Relaxed structures: Pb6S5Se

One point defect at a time was put into Pb6S5Se: S vacancy (site 1 of 3); Se-on-S antisite (site 1 of 3). The perfect cell has 24 atoms. Its lattice was held, and the atoms relaxed.

Pb6S5Se (Pmmm), relaxed in r2SCAN:
{"group": "Pmmm", "cell": {"a": 4.244, "b": 6.026, "c": 12.738}, "sites": [["Pb", "1a", 0, 0, 0], ["Pb", "1h", 0.5, 0.5, 0.5], ["Pb", "2q", 0, 0, 0.3338], ["Pb", "2t", 0.5, 0.5, 0.1731], ["S", "1d", 0.5, 0, 0.5], ["S", "2r", 0, 0.5, 0.336], ["S", "2s", 0.5, 0, 0.168], ["Se", "1e", 0, 0.5, 0]]}

Pb6S5Se (Pmmm), relaxed in PBEsol:
{"group": "Pmmm", "cell": {"a": 4.192, "b": 5.956, "c": 12.582}, "sites": [["Pb", "1a", 0, 0, 0], ["Pb", "1h", 0.5, 0.5, 0.5], ["Pb", "2q", 0, 0, 0.3338], ["Pb", "2t", 0.5, 0.5, 0.1732], ["S", "1d", 0.5, 0, 0.5], ["S", "2r", 0, 0.5, 0.3361], ["S", "2s", 0.5, 0, 0.1678], ["Se", "1e", 0, 0.5, 0]]}

A neutral S vacancy (site 1 of 3) in Pb6S5Se (Pmmm), 24-atom cell, relaxed in r2SCAN:
23
Lattice="-4.2439 6.026 0 -4.2439 -6.026 0 4.2439 0 12.7376" pbc="T T T"
Se -4.244 -3.013 0.019
Se -4.244 3.013 0.06
S -6.366 0 2.163
S -2.122 0 2.163
Pb -2.184 -3.013 2.278
Pb -2.06 3.013 2.278
Pb -4.244 -0.048 4.234
Pb 0 0.048 4.234
S -4.244 3.013 4.278
Pb -2.152 -3.013 6.311
Pb -2.092 3.013 6.311
S -2.122 0 6.367
S 2.122 0 6.367
S 0 -3.013 8.37
S 0 3.013 8.447
Pb -4.244 0.009 8.461
Pb 0 -0.009 8.461
Pb -2.134 -3.013 10.54
Pb -2.11 3.013 10.54
S -2.122 0 10.608
S 2.122 0 10.608
Pb 0 0.006 12.735
Pb 0 6.02 12.735

A neutral S vacancy (site 1 of 3) in Pb6S5Se (Pmmm), 24-atom cell, relaxed in PBEsol:
23
Lattice="-4.1924 5.9561 0 -4.1924 -5.9561 0 4.1924 0 12.5824" pbc="T T T"
Se -4.192 -2.978 0.011
Pb -4.192 0.003 0.003
Pb -4.192 5.953 0.003
Se -4.192 2.978 0.095
S -6.289 0 2.124
S -2.096 0 2.124
Pb -2.159 -2.978 2.246
Pb -2.034 2.978 2.246
Pb -4.192 -0.029 4.191
Pb 0 0.029 4.191
S -4.192 2.978 4.224
Pb -2.137 -2.978 6.237
Pb -2.055 2.978 6.237
S -6.289 0 6.281
S -2.096 0 6.281
S 0 -2.978 8.262
S 0 2.978 8.344
Pb -4.192 0.006 8.369
Pb 0 -0.006 8.369
Pb -2.104 -2.978 10.406
Pb -2.089 2.978 10.406
S -2.096 0 10.473
S 2.096 0 10.473

A neutral Se-on-S antisite (site 1 of 3) in Pb6S5Se (Pmmm), 24-atom cell, relaxed in r2SCAN:
24
Lattice="-4.2439 6.026 0 -4.2439 -6.026 0 4.2439 0 12.7376" pbc="T T T"
S -6.366 0 2.131
S -2.122 0 2.131
Pb -2.092 -3.013 2.163
Pb -2.152 3.013 2.163
Se -4.244 -3.013 4.28
Pb -4.244 0.05 4.252
Pb 0 -0.05 4.252
S -4.244 3.013 4.283
Pb -2.092 -3.013 6.41
S -2.122 0 6.377
S 2.122 0 6.377
Pb -2.152 3.013 6.41
S 0 -3.013 8.488
Pb -4.244 -0.012 8.489
Pb 0 0.012 8.489
S 0 3.013 8.461
Pb -2.12 -3.013 10.533
Pb -2.124 3.013 10.533
S -2.122 0 10.598
S 2.122 0 10.598
Pb 0 -6.02 12.735
Se 0 -3.013 12.736
Pb 0 -0.006 12.735
Se 0 3.013 12.703

A neutral Se-on-S antisite (site 1 of 3) in Pb6S5Se (Pmmm), 24-atom cell, relaxed in PBEsol:
24
Lattice="-4.1924 5.9561 0 -4.1924 -5.9561 0 4.1924 0 12.5824" pbc="T T T"
Se -4.192 -2.978 -0.001
Pb -2.064 -2.978 2.138
S -6.289 0 2.104
S -2.096 0 2.104
Pb -2.129 2.978 2.138
Se -4.192 -2.978 4.229
Pb -4.192 0.049 4.199
Pb 0 -0.049 4.199
S -4.192 2.978 4.233
Pb -2.065 -2.978 6.332
S -2.096 0 6.298
S 2.096 0 6.298
Pb -2.128 2.978 6.332
S 0 -2.978 8.386
Pb -4.192 -0.011 8.386
Pb 0 0.011 8.386
S 0 2.978 8.356
Pb -2.094 -2.978 10.402
Pb -2.098 2.978 10.402
S -2.096 0 10.471
S 2.096 0 10.471
Se 0 2.978 12.546
Pb 0 -5.95 12.58
Pb 0 -0.006 12.58
